Computed properties of MgGeO2 (P4mm)

This crystal was built from MgSnO2 (P4mm; itself made from SnO by substitution) by replacing Sn by Ge.

Method
The geometry is from rev-vdW-DF2 (VASP, 520 eV cutoff) under symmetry constraints.

Computing times, on virtual CPUs of a shared server
Method | k-points | One run
rev-vdW-DF2 (VASP) | 9×9×3 | 3.4 min on 2 CPUs
One run is the wall time to compute the 12-atom cell from scratch, at fixed geometry with those k-points, plus any analysis of its bands, orbitals and charges, which differs between methods.

A machine-learned potential finds that this structure, once disturbed, distorts and gains at least 217 meV per atom.

Properties
Method | Band gap (eV) | Formation energy (eV/atom) | Volume per atom (Å³)
rev-vdW-DF2 | 1.50 | −1.845 | 14.10

In rev-vdW-DF2 the gap is indirect; the valence edge is mainly O p and Ge s; the conduction edge is mainly Ge p.

Structure
The crystal is tetragonal (P4mm). Its primitive cell in JSON:
{"lattice_angstrom": [[3.8164, 0.0, 0.0], [0.0, 3.8164, 0.0], [0.0, 0.0, 11.6206]], "species": ["O", "O", "O", "O", "O", "O", "Mg", "Mg", "Mg", "Ge", "Ge", "Ge"], "fractional": [[0.5, 0.0, 0.0297], [0.0, 0.5, 0.0297], [0.5, 0.0, 0.2979], [0.0, 0.5, 0.2979], [0.5, 0.0, 0.6665], [0.0, 0.5, 0.6665], [0.0, 0.0, 0.0621], [0.5, 0.5, 0.2511], [0.5, 0.5, 0.6295], [0.0, 0.0, 0.3797], [0.0, 0.0, 0.7454], [0.5, 0.5, 0.9441]]}

Mg has 4 O at 1.95 to 1.98 Å; Ge has 4 O at 2.12 to 2.15 Å.